Crystal record: CdHg2ZnTe4 (P-4m2)

The starting structure is that of CdTe (F-43m), with 1/2 of the Cd replaced by Hg and 1/4 of the Cd replaced by Zn in one ordered arrangement.

Structure relaxed by HSE06 in our DFT code. Relaxed separately: r2SCAN (our DFT code), r2SCAN+rVV10+SOC (our DFT code) and the machine-learned potential PET-MAD-S 1.6+D3(BJ).

Computing times, on virtual CPUs of a shared AMD EPYC server
Method | k-points | One run
HSE06 (our DFT code) | 6×6×2 | 84 s on 4 CPUs
r2SCAN (our DFT code) | 6×6×2 | 71 s on 1 CPU
MGGAC (VASP) | 6×6×2 | not given
r2SCAN+rVV10+SOC (our DFT code) | 6×6×2 | 75 s on 2 CPUs
HSE12 (VASP) | 3×3×1 | not given
PET-MAD-S 1.6+D3(BJ) | n/a | under 1 s on 1 CPU
One run is the wall time to compute the 8-atom cell from scratch, at fixed geometry with those k-points, plus any analysis of its bands, orbitals and charges, which differs between methods.

The crystal is tetragonal (P-4m2). Its primitive cell in fractional coordinates:
a, b, c = 4.562, 4.562, 12.941 Å; α, β, γ = 90°, 90°, 90°
Zn 0.5 0.5 0
Cd 0.5 0.5 0.5
Te 0.5 0 0.3706
Te 0 0.5 0.1111
Te 0.5 0 0.8889
Te 0 0.5 0.6294
Hg 0 0 0.759
Hg 0 0 0.241

Zn has 4 Te at 2.70 Å; Cd has 4 Te at 2.83 Å; Hg has 4 Te at 2.83 Å.

At 0 K, PBEsol in our DFT code finds no imaginary vibration at the zone centre.

Property | HSE06 | r2SCAN | r2SCAN+rVV10+SOC | PET-MAD-S 1.6+D3(BJ)
Band gap (eV) | 0.75 | 0.36 | 0.16 | n/a
Formation energy (eV/atom) | −0.435 | −0.369 | −0.338 | −0.365
Volume per atom (Å³) | 33.67 | 33.58 | 32.76 | 32.92
Bulk modulus (GPa) | 42 | 42 | n/a | 43
Harmonic-mean electron mass (m_e) | n/a | 0.034 | n/a | n/a
Harmonic-mean hole mass (m_e) | n/a | 0.08 | n/a | n/a

In HSE06 the gap is direct. MGGAC in the program VASP disagrees on the band gap, giving 1.27 eV. The hybrid HSE12 in the program VASP disagrees on the band gap, giving 1.08 eV. mBJ in the program VASP has no result, as it failed a test of convergence.